Relaxed structures: Sc6PtSe5

Films of Sc6PtSe5 with (010) faces were cut to different thicknesses. Each has the bulk's composition, and bare surfaces. Indices refer to the conventional cell of the ordered crystal (C2/m). The in-plane lattice was held at the bulk's, and all atoms relaxed.

The (010) surface of Sc6PtSe5 (C2/m), 5.7 Å film, relaxed in r2SCAN:
12
Lattice="6.733 0.0073 0 -2.26 6.3507 0 0 0 16.9609" pbc="T T F"
Se 0 0 6.471
Se 2.236 3.179 6.47
Sc 4.567 1.71 6.774
Sc -0.094 4.648 6.774
Se 3.366 0.004 8.48
Sc 1.012 1.664 8.48
Pt -1.13 3.175 8.48
Sc 3.461 4.694 8.48
Sc 4.567 1.71 10.187
Sc -0.094 4.648 10.187
Se 0 0 10.49
Se 2.236 3.179 10.491

The (010) surface of Sc6PtSe5 (C2/m), 5.7 Å film, relaxed in PBEsol:
12
Lattice="6.6203 0 0 -2.229 6.2453 0 0 0 16.9609" pbc="T T F"
Se 0 0 6.467
Se 2.196 3.123 6.467
Sc 4.476 1.659 6.77
Sc -0.085 4.587 6.77
Se 3.31 0 8.48
Sc 1.018 1.618 8.48
Pt -1.115 3.123 8.48
Sc 3.374 4.627 8.48
Sc 4.476 1.659 10.191
Sc -0.085 4.587 10.191
Se 0 0 10.493
Se 2.196 3.123 10.494

The (010) surface of Sc6PtSe5 (C2/m), 11.5 Å film, relaxed in r2SCAN:
24
Lattice="6.733 0.0073 0 -2.26 6.3507 0 0 0 22.7091" pbc="T T F"
Se 0 0 6.376
Se 2.236 3.179 6.378
Sc 4.552 1.688 6.76
Sc -0.079 4.67 6.76
Sc 0.999 1.681 8.314
Sc 3.474 4.677 8.314
Se 3.366 0.004 8.432
Pt -1.13 3.175 8.449
Se 0 0 10.318
Sc 4.558 1.718 10.314
Sc -0.085 4.64 10.314
Se 2.236 3.179 10.45
Se 3.366 0.004 12.259
Sc 1.045 1.465 12.395
Se -1.13 3.175 12.391
Sc 3.428 4.893 12.395
Pt 0 0 14.26
Se 2.236 3.179 14.277
Sc 4.604 1.502 14.395
Sc -0.131 4.856 14.395
Sc 1.051 1.495 15.949
Sc 3.422 4.863 15.949
Se 3.366 0.004 16.331
Se -1.13 3.175 16.333

The (010) surface of Sc6PtSe5 (C2/m), 11.5 Å film, relaxed in PBEsol:
24
Lattice="6.6203 0 0 -2.229 6.2453 0 0 0 22.7091" pbc="T T F"
Se 0 0 6.409
Se 2.196 3.123 6.41
Sc 4.459 1.633 6.807
Sc -0.068 4.612 6.807
Sc 1.024 1.621 8.366
Sc 3.367 4.625 8.366
Se 3.31 0 8.491
Pt -1.115 3.123 8.5
Se 0 0 10.313
Sc 4.462 1.641 10.398
Se 2.196 3.123 10.43
Sc -0.071 4.604 10.398
Se 3.31 0 12.279
Sc 1.043 1.481 12.311
Sc 3.348 4.764 12.311
Se -1.115 3.123 12.396
Pt 0 0 14.21
Se 2.196 3.123 14.218
Sc 4.482 1.502 14.343
Sc -0.091 4.743 14.343
Sc 1.047 1.49 15.903
Sc 3.344 4.756 15.903
Se 3.31 0 16.299
Se -1.115 3.123 16.3

The (010) surface of Sc6PtSe5 (C2/m), 17.2 Å film, relaxed in r2SCAN:
36
Lattice="6.733 0.0073 0 -2.26 6.3507 0 0 0 28.4573" pbc="T T F"
Se 0 0 6.332
Se 2.236 3.179 6.335
Sc 4.551 1.688 6.71
Sc -0.078 4.67 6.71
Sc 1.002 1.677 8.279
Sc 3.471 4.681 8.279
Se 3.366 0.004 8.378
Pt -1.13 3.175 8.396
Se 0 0 10.294
Sc 4.559 1.709 10.256
Sc -0.086 4.649 10.256
Se 2.236 3.179 10.397
Se 3.366 0.004 12.188
Se -1.13 3.175 12.314
Sc 1.059 1.49 12.38
Sc 3.414 4.868 12.38
Pt 0 0 14.229
Sc 4.587 1.494 14.229
Se 2.236 3.179 14.229
Sc -0.114 4.864 14.229
Sc 1.059 1.49 16.078
Se -1.13 3.175 16.144
Sc 3.414 4.868 16.078
Se 3.366 0.004 16.269
Se 2.236 3.179 18.06
Se 0 0 18.164
Sc 4.559 1.709 18.201
Sc -0.086 4.649 18.201
Se 3.366 0.004 20.079
Pt -1.13 3.175 20.062
Sc 1.002 1.677 20.178
Sc 3.471 4.681 20.178
Sc 4.551 1.688 21.747
Sc -0.078 4.67 21.747
Se 0 0 22.125
Se 2.236 3.179 22.122

The (010) surface of Sc6PtSe5 (C2/m), 17.2 Å film, relaxed in PBEsol:
36
Lattice="6.6203 0 0 -2.229 6.2453 0 0 0 28.4573" pbc="T T F"
Se 0 0 6.409
Se 2.196 3.123 6.413
Sc 4.459 1.632 6.795
Sc -0.067 4.613 6.795
Sc 1.024 1.618 8.375
Sc 3.367 4.628 8.375
Se 3.31 0 8.476
Pt -1.115 3.123 8.485
Se 0 0 10.341
Sc 4.465 1.637 10.38
Se 2.196 3.123 10.43
Sc -0.074 4.608 10.38
Se 3.31 0 12.237
Sc 1.055 1.499 12.351
Se -1.115 3.123 12.353
Sc 3.336 4.747 12.351
Pt 0 0 14.229
Sc 4.451 1.503 14.229
Se 2.196 3.123 14.229
Sc -0.06 4.743 14.229
Sc 1.055 1.499 16.106
Se -1.115 3.123 16.104
Sc 3.336 4.747 16.106
Se 3.31 0 16.22
Se 2.196 3.123 18.028
Se 0 0 18.116
Sc 4.465 1.637 18.077
Sc -0.074 4.608 18.077
Se 3.31 0 19.981
Pt -1.115 3.123 19.973
Sc 1.024 1.618 20.082
Sc 3.367 4.628 20.082
Sc 4.459 1.632 21.662
Sc -0.067 4.613 21.662
Se 0 0 22.048
Se 2.196 3.123 22.044
